Relaxed structures: Ti

In pure Ti, every Ti atom was replaced by Zr, Hf or Tl. Each began in the structure of Ti, and the atoms and the lattice relaxed within its symmetry.

Zr (P63/mmc), relaxed in PBE (CP2K):
{"group": "P6_3/mmc", "cell": {"a": 3.242, "c": 5.212}, "sites": [["Zr", "2c", "1/3", "2/3", 0.25]]}

Hf (P63/mmc), relaxed in LDA (ABINIT):
{"group": "P6_3/mmc", "cell": {"a": 3.108, "c": 4.925}, "sites": [["Hf", "2c", "1/3", "2/3", 0.25]]}

Tl (P63/mmc), relaxed in LDA (ABINIT):
{"group": "P6_3/mmc", "cell": {"a": 3.435, "c": 5.34}, "sites": [["Tl", "2c", "1/3", "2/3", 0.25]]}
